Crystal record: HfNbVTiSi8 (Cm)

This crystal was modelled from HfZr2TiSi8 (Amm2; itself made from TiSi2 by substitution) by replacing Zr by Nb, then making a 1 + 1 superlattice of Nb and V (100) planes (on the ordered crystal's own axes).

Structure relaxed by PBEsol in the program VASP. Also run on that structure: r2SCAN (Quantum ESPRESSO). Relaxed separately: the machine-learned potential SevenNet-l3i5.

Computing times, on virtual CPUs of a shared server
Method | k-points | One run
PBEsol (VASP) | 8×8×4 | not given
r2SCAN (Quantum ESPRESSO) | 8×8×4 | 7 min on 16 CPUs
SevenNet-l3i5 | n/a | under 1 s on 1 CPU
One run is the wall time to compute the 12-atom cell from scratch, at fixed geometry with those k-points, plus any analysis of its bands, orbitals and charges, which differs between methods.

The density of states is a broadened average over interpolated bands, and can be 20% or more from the value at the Fermi level itself.

data_HfNbVTiSi8
_symmetry_space_group_name_H-M 'Cm'
_symmetry_Int_Tables_number 8
_cell_length_a 13.586
_cell_length_b 3.539
_cell_length_c 7.158
_cell_angle_alpha 90
_cell_angle_beta 90.05
_cell_angle_gamma 90
loop_
_atom_site_label
_atom_site_fract_x
_atom_site_fract_y
_atom_site_fract_z
Si1 0.4366 0 0.4916
Si2 0.5575 0 0.2581
Si3 0.7497 0 0.4962
Si4 0.2557 0 0.2527
Si5 0.4384 0 0.0089
Si6 0.5566 0 0.7415
Si7 0.756 0 0.0043
Si8 0.2491 0 0.746
Ti1 0.1058 0 0.4972
V1 0.894 0 0.2538
Nb1 0.8968 0 0.7476
Hf1 0.1037 0 0.0022

Formation energy (eV/atom): PBEsol gives −0.531, SevenNet-l3i5 gives −0.508
Volume per atom (Å³): PBEsol gives 14.34, SevenNet-l3i5 gives 14.76
Bulk modulus (GPa): SevenNet-l3i5 gives 160
Density of states within 0.4 eV of E_F (states/eV per atom): PBEsol gives 0.46, r2SCAN gives 0.41

It has no band gap in PBEsol.

At 0 K, SevenNet-l3i5 finds no imaginary vibration in a supercell of 24 atoms.